Relaxed structures: GeSiN2O

Films of GeSiN2O with (100) faces were cut to different thicknesses. Each has the bulk's composition, and bare surfaces. Indices refer to the conventional cell of the ordered crystal (P21). The in-plane lattice was held at the bulk's, and all atoms relaxed.

The (100) surface of GeSiN2O (P21), 4.8 Å film, relaxed in PBEsol:
10
Lattice="4.9867 0 0 0 5.3867 0 0 0 16.3513" pbc="T T F"
N 0.574 4.087 6.544
O 3.396 2.283 6.954
Si 4.034 3.751 6.991
N 3.113 4.941 7.757
Ge 1.313 4.795 7.984
Ge 3.807 1.155 8.368
N 0.62 1.008 8.594
Si 1.541 2.199 9.36
O 0.902 3.667 9.397
N 3.067 1.863 9.808

The (100) surface of GeSiN2O (P21), 9.6 Å film, relaxed in PBEsol:
20
Lattice="4.9867 0 0 0 5.3867 0 0 0 21.1494" pbc="T T F"
N 0.579 4.11 6.539
O 3.353 2.348 7.037
Si 4.045 3.795 6.992
N 3.113 4.987 7.725
Ge 1.323 4.773 8.011
Ge 3.846 1.163 8.307
N 0.645 1.017 8.597
O 1.069 3.649 9.395
Si 1.35 2.09 9.771
N 3.043 1.714 9.853
N 0.549 1.823 11.297
Si 3.844 1.448 11.379
O 3.562 5.275 11.755
N 3.139 2.52 12.552
Ge 1.353 2.375 12.843
Ge 3.816 4.151 13.139
N 0.62 3.937 13.425
O 0.859 1.19 14.112
Si 1.552 5.129 14.157
N 3.073 4.814 14.611

The (100) surface of GeSiN2O (P21), 14.4 Å film, relaxed in PBEsol:
30
Lattice="4.9867 0 0 0 5.3867 0 0 0 25.9476" pbc="T T F"
N 0.583 4.109 6.534
O 3.357 2.346 7.037
Si 4.05 3.793 6.99
N 3.118 4.985 7.723
Ge 1.327 4.77 8.007
Ge 3.851 1.16 8.305
N 0.649 1.014 8.596
O 1.074 3.645 9.389
Si 1.351 2.086 9.773
N 3.045 1.708 9.852
N 0.55 1.826 11.297
Si 3.847 1.481 11.381
O 3.496 5.34 11.832
N 3.139 2.562 12.532
Ge 1.358 2.359 12.859
Ge 3.851 4.153 13.089
N 0.646 3.95 13.416
O 1.003 1.173 14.116
Si 1.354 5.031 14.566
N 3.044 4.686 14.651
N 0.552 4.804 16.096
Si 3.845 4.426 16.175
O 3.567 2.867 16.558
N 3.143 0.111 17.352
Ge 1.357 5.352 17.642
Ge 3.821 1.742 17.94
N 0.624 1.527 18.224
O 0.864 4.166 18.91
Si 1.556 2.719 18.958
N 3.077 2.403 19.413

The (100) surface of GeSiN2O (P21), 19.2 Å film, relaxed in PBEsol:
40
Lattice="4.9867 0 0 0 5.3867 0 0 0 30.7458" pbc="T T F"
N 0.585 4.114 6.535
O 3.359 2.35 7.037
Si 4.051 3.797 6.99
N 3.119 4.989 7.724
Ge 1.329 4.774 8.009
Ge 3.853 1.165 8.305
N 0.651 1.019 8.596
O 1.076 3.65 9.391
Si 1.353 2.09 9.774
N 3.047 1.712 9.852
N 0.552 1.828 11.297
Si 3.849 1.483 11.381
O 3.498 5.341 11.83
N 3.142 2.563 12.532
Ge 1.36 2.361 12.859
Ge 3.854 4.154 13.087
N 0.648 3.952 13.414
O 1.009 1.175 14.119
N 3.044 4.682 14.65
Si 1.353 5.031 14.57
N 0.551 4.805 16.096
Si 3.846 4.456 16.176
O 3.502 2.925 16.627
N 3.141 0.148 17.332
Ge 1.36 5.333 17.659
Ge 3.853 1.739 17.886
N 0.648 1.537 18.214
O 1.005 4.146 18.916
N 3.046 2.272 19.449
Si 1.356 2.617 19.365
N 0.554 2.388 20.894
Si 3.847 2.011 20.972
O 3.57 0.451 21.355
N 3.144 3.082 22.15
Ge 1.359 2.936 22.441
Ge 3.822 4.712 22.737
N 0.626 4.498 23.022
O 0.866 1.75 23.709
Si 1.558 0.303 23.756
N 3.079 5.373 24.21
